Relaxed structures: Ta3Mo2Rh

Films of Ta3Mo2Rh were cut with (110) or (101) faces. Each has the bulk's composition, and bare surfaces. Indices refer to the conventional cell of the ordered crystal (P4/mmm). On the cubic axes of the simpler crystal in which Mo and Rh aren't told apart, (110) is of the type {110} and (101) is of the type {310}. The in-plane lattice was held at the bulk's, and all atoms relaxed.

The (110) surface of Ta3Mo2Rh (P4/mmm), 9.1 Å film, relaxed in r2SCAN (VASP):
24
Lattice="9.5407 0 0 0 4.5531 0 0 0 19.7893" pbc="T T F"
Mo 1.596 0 6.512
Mo 7.945 0 6.512
Ta 0 2.277 6.548
Ta 3.13 2.277 6.562
Ta 6.411 2.277 6.562
Rh 4.77 0 6.679
Ta 0 0 8.726
Ta 3.162 0 8.725
Ta 6.379 0 8.725
Mo 1.631 2.277 8.745
Mo 7.91 2.277 8.745
Rh 4.77 2.277 8.844
Rh 4.77 0 10.945
Mo 1.631 0 11.044
Mo 7.91 0 11.044
Ta 0 2.277 11.064
Ta 3.162 2.277 11.064
Ta 6.379 2.277 11.064
Rh 4.77 2.277 13.111
Ta 0 0 13.241
Ta 3.13 0 13.227
Ta 6.411 0 13.227
Mo 1.596 2.277 13.277
Mo 7.945 2.277 13.277

The (110) surface of Ta3Mo2Rh (P4/mmm), 9.1 Å film, relaxed in PBEsol (GPAW):
24
Lattice="9.4699 0 0 0 4.5264 0 0 0 19.7893" pbc="T T F"
Mo 1.578 0 6.542
Mo 7.892 0 6.542
Ta 0 2.263 6.573
Ta 3.116 2.263 6.575
Ta 6.354 2.263 6.575
Rh 4.735 0 6.671
Ta 0 0 8.742
Ta 3.14 0 8.73
Ta 6.33 0 8.73
Mo 1.617 2.263 8.756
Rh 4.735 2.263 8.85
Mo 7.853 2.263 8.756
Rh 4.735 0 10.94
Mo 1.617 0 11.034
Mo 7.853 0 11.034
Ta 0 2.263 11.047
Ta 3.14 2.263 11.059
Ta 6.33 2.263 11.059
Rh 4.735 2.263 13.118
Ta 0 0 13.216
Ta 3.116 0 13.214
Ta 6.354 0 13.214
Mo 1.578 2.263 13.247
Mo 7.892 2.263 13.247

The (101) surface of Ta3Mo2Rh (P4/mmm), 9.1 Å film, relaxed in r2SCAN (VASP):
18
Lattice="10.0693 0 0 0 3.2195 0 0 0 21.0671" pbc="T T F"
Ta 5.949 0 6.731
Mo 1.05 1.61 6.656
Ta 9.128 0 7.495
Rh 4.08 1.61 7.607
Ta 1.955 0 8.444
Mo 7.02 1.61 8.445
Mo 10.044 1.61 9.529
Ta 4.988 0 9.565
Ta 8 0 10.534
Rh 2.965 1.61 10.534
Ta 0.943 0 11.502
Mo 5.955 1.61 11.538
Ta 3.975 0 12.623
Mo 8.979 1.61 12.622
Rh 1.85 1.61 13.46
Ta 6.871 0 13.572
Ta 10.051 0 14.337
Mo 4.88 1.61 14.411

The (101) surface of Ta3Mo2Rh (P4/mmm), 9.1 Å film, relaxed in PBEsol (GPAW):
18
Lattice="9.9962 0 0 0 3.2007 0 0 0 21.0671" pbc="T T F"
Ta 5.954 0 6.737
Mo 1.061 1.6 6.698
Ta 9.068 0 7.514
Rh 4.055 1.6 7.579
Ta 1.958 0 8.478
Mo 6.983 1.6 8.467
Ta 4.955 0 9.548
Mo 9.978 1.6 9.54
Ta 7.942 0 10.534
Rh 2.944 1.6 10.534
Ta 0.933 0 11.52
Mo 5.905 1.6 11.527
Ta 3.929 0 12.589
Mo 8.9 1.6 12.6
Rh 1.833 1.6 13.488
Ta 6.816 0 13.553
Ta 9.929 0 14.33
Mo 4.826 1.6 14.369
